Relaxed structures: MgSnN2

Hydrostatic pressure was applied to MgSnN2. The atoms and the lattice relaxed at each pressure.

MgSnN2 (P3m1), at 5 GPa, relaxed in PBEsol (VASP):
{"group": "P3m1", "cell": {"a": 3.382, "c": 5.461}, "sites": [["Mg", "1a", 0, 0, 0.9873], ["N", "1a", 0, 0, 0.3718], ["N", "1b", "1/3", "2/3", 0.882], ["Sn", "1b", "1/3", "2/3", 0.5189]]}

MgSnN2 (P3m1), at 10 GPa, relaxed in PBEsol (VASP):
{"group": "P3m1", "cell": {"a": 3.349, "c": 5.389}, "sites": [["Mg", "1a", 0, 0, 0.9874], ["N", "1a", 0, 0, 0.3707], ["N", "1b", "1/3", "2/3", 0.8839], ["Sn", "1b", "1/3", "2/3", 0.5179]]}

MgSnN2 (P3m1), at 20 GPa, relaxed in PBEsol (VASP):
{"group": "P3m1", "cell": {"a": 3.298, "c": 5.261}, "sites": [["Mg", "1a", 0, 0, 0.9867], ["N", "1a", 0, 0, 0.3694], ["N", "1b", "1/3", "2/3", 0.8877], ["Sn", "1b", "1/3", "2/3", 0.5162]]}
